Relaxed structures: HgZn5S4Se2

In HgZn5S4Se2, one Zn atom in 10 (site 1 of 5) was replaced by Mg or Cd. All runs used one cell of 24 atoms, in which the atoms and the lattice relaxed.

HgZn5S4Se2 (P1), relaxed in PBEsol (VASP):
24
Lattice="0.019 3.8825 -6.419 -0.0192 3.8833 6.4195 10.1959 -1.9417 -0.0305" pbc="T T T"
Se 5.697 1.941 -4.073
S 2.274 3.881 -3.837
Zn 1.086 1.939 -3.293
Zn 8.005 1.941 -3.202
Zn 4.516 3.882 -3.191
S 4.717 0 -0.875
Se 0.933 1.943 -0.877
S 4.717 3.883 -0.875
Se 0.933 5.826 -0.876
S 7.928 1.942 -0.848
Zn 5.739 1.941 -0.107
Zn 5.739 5.824 -0.107
Zn 8.904 0 0.03
Zn 8.903 3.883 0.03
Hg 2.398 0.002 0.072
Hg 2.398 3.885 0.072
Se 5.678 1.941 2.346
S 9.032 0 2.368
S 9.031 3.883 2.368
S 2.255 3.882 2.583
Zn 1.067 1.94 3.126
Zn 7.985 1.942 3.217
Zn 4.497 3.883 3.228
S 7.909 1.942 5.571

Mg substituting for Zn (site 1 of 5) in HgZn5S4Se2 (P1), 1 in 10, relaxed in PBEsol (VASP):
24
Lattice="0.0134 3.9052 -6.4567 -0.0142 3.9059 6.4571 10.217 -1.9538 -0.0221" pbc="T T T"
Se 5.7 1.952 -4.104
S 2.281 3.896 -3.857
Zn 1.109 1.951 -3.262
Zn 8.008 1.949 -3.217
Zn 4.528 3.905 -3.208
S 4.699 0.002 -0.887
S 7.905 1.89 -0.873
S 4.746 3.904 -0.886
Se 1.001 5.848 -0.928
Se 0.95 1.959 -0.844
Zn 5.727 1.934 -0.109
Zn 5.726 5.877 -0.11
Zn 8.919 0.001 0.037
Mg 8.911 3.904 0.046
Hg 2.389 -0.01 0.091
Hg 2.43 3.91 0.078
S 9.05 0 2.391
Se 5.685 1.953 2.354
S 9.073 3.905 2.478
S 2.265 3.916 2.588
Zn 1.089 1.955 3.115
Zn 7.994 1.956 3.242
Zn 4.508 3.905 3.247
S 7.893 2.014 5.585

Cd substituting for Zn (site 1 of 5) in HgZn5S4Se2 (P1), 1 in 10, relaxed in PBEsol (VASP):
24
Lattice="0.0135 3.9149 -6.4763 -0.0138 3.9157 6.4768 10.2421 -1.9581 -0.0219" pbc="T T T"
Se 5.706 1.955 -4.123
S 2.287 3.903 -3.868
Zn 1.124 1.955 -3.255
Zn 8.016 1.956 -3.231
Zn 4.541 3.915 -3.221
Se 1.082 5.861 -0.957
S 4.703 0.005 -0.895
S 7.894 1.857 -0.892
S 4.768 3.91 -0.896
Se 0.947 1.967 -0.833
Zn 5.731 1.937 -0.109
Zn 5.721 5.894 -0.11
Zn 8.936 0.001 0.044
Hg 2.4 0.008 0.103
Hg 2.457 3.904 0.084
Cd 8.96 3.914 0.051
S 9.067 0 2.402
Se 5.693 1.96 2.356
S 9.103 3.915 2.543
S 2.271 3.927 2.592
Zn 1.089 1.961 3.104
Zn 8.003 1.959 3.248
Zn 4.517 3.915 3.257
S 7.878 2.057 5.587
